Relaxed structures: Ag2Sn

One point defect at a time was put into Ag2Sn: Ag vacancy (13-fold site); Sn interstitial. The perfect cell has 27 atoms. Its lattice was held, and the atoms relaxed.

Ag2Sn (P-62m), relaxed in r2SCAN:
{"group": "P-62m", "cell": {"a": 8.161, "c": 3.114}, "sites": [["Ag", "3f", 0, 0.6364, 0], ["Ag", "3g", 0, 0.3046, 0.5], ["Sn", "1a", 0, 0, 0], ["Sn", "2d", "1/3", "2/3", 0.5]]}

Ag2Sn (P-62m), relaxed in r2SCAN+rVV10:
{"group": "P-62m", "cell": {"a": 8.113, "c": 3.087}, "sites": [["Ag", "3f", 0, 0.3631, 0], ["Ag", "3g", 0, 0.6953, 0.5], ["Sn", "1a", 0, 0, 0], ["Sn", "2d", "1/3", "2/3", 0.5]]}

A neutral Ag vacancy (13-fold site) in Ag2Sn (P-62m), 27-atom cell, relaxed in r2SCAN:
{"group": "Amm2", "cell": {"a": 9.342, "b": 14.135, "c": 8.161}, "sites": [["Ag", "2b", 0.5, 0, 0.7115], ["Ag", "4c", 0.1694, 0, 0.705], ["Ag", "4c", 0.3421, 0, 0.3795], ["Ag", "4d", 0, 0.1776, 0.8035], ["Ag", "4e", 0.5, 0.1491, 0.1717], ["Ag", "8f", 0.1647, 0.1646, 0.131], ["Ag", "8f", 0.3278, 0.1821, 0.8213], ["Sn", "2a", 0, 0, 0.013], ["Sn", "4c", 0.33, 0, 0.0152], ["Sn", "4e", 0.5, 0.1714, 0.5177], ["Sn", "8f", 0.1601, 0.1547, 0.4797]]}

A neutral Ag vacancy (13-fold site) in Ag2Sn (P-62m), 27-atom cell, relaxed in PBEsol:
{"group": "Amm2", "cell": {"a": 9.23, "b": 13.966, "c": 8.064}, "sites": [["Ag", "2b", 0.5, 0, 0.708], ["Ag", "4c", 0.1672, 0, 0.7075], ["Ag", "4c", 0.3424, 0, 0.375], ["Ag", "4d", 0, 0.1773, 0.8066], ["Ag", "4e", 0.5, 0.1494, 0.1703], ["Ag", "8f", 0.1661, 0.1655, 0.132], ["Ag", "8f", 0.3285, 0.1813, 0.8208], ["Sn", "2a", 0, 0, 0.0214], ["Sn", "4c", 0.3305, 0, 0.0132], ["Sn", "4e", 0.5, 0.1718, 0.5162], ["Sn", "8f", 0.1603, 0.1537, 0.48]]}

A neutral Ag vacancy (13-fold site) in Ag2Sn (P-62m), 27-atom cell, relaxed in r2SCAN+rVV10:
{"group": "Amm2", "cell": {"a": 9.26, "b": 14.052, "c": 8.113}, "sites": [["Ag", "2b", 0.5, 0, 0.7082], ["Ag", "4c", 0.1666, 0, 0.7073], ["Ag", "4c", 0.3409, 0, 0.3756], ["Ag", "4d", 0, 0.178, 0.8072], ["Ag", "4e", 0.5, 0.1497, 0.1681], ["Ag", "8f", 0.1663, 0.1647, 0.1328], ["Ag", "8f", 0.3287, 0.1818, 0.8203], ["Sn", "2a", 0, 0, 0.02], ["Sn", "4c", 0.3305, 0, 0.0127], ["Sn", "4e", 0.5, 0.1709, 0.5146], ["Sn", "8f", 0.1601, 0.1543, 0.4815]]}
